Relaxed structures: SrTaTe3

In SrTaTe3, every Sr atom was replaced by Ca or Pb. Each began in the structure of SrTaTe3, and the atoms and the lattice relaxed within its symmetry.

CaTaTe3 (P63/mmc), held on the lattice of SrTaTe3, relaxed in PBEsol (VASP):
{"group": "P6_3/mmc", "cell": {"a": 7.626, "c": 5.973}, "sites": [["Ca", "2d", "1/3", "2/3", 0.75], ["Ta", "2a", 0, 0, 0], ["Te", "6h", 0.1798, 0.3595, 0.25]]}
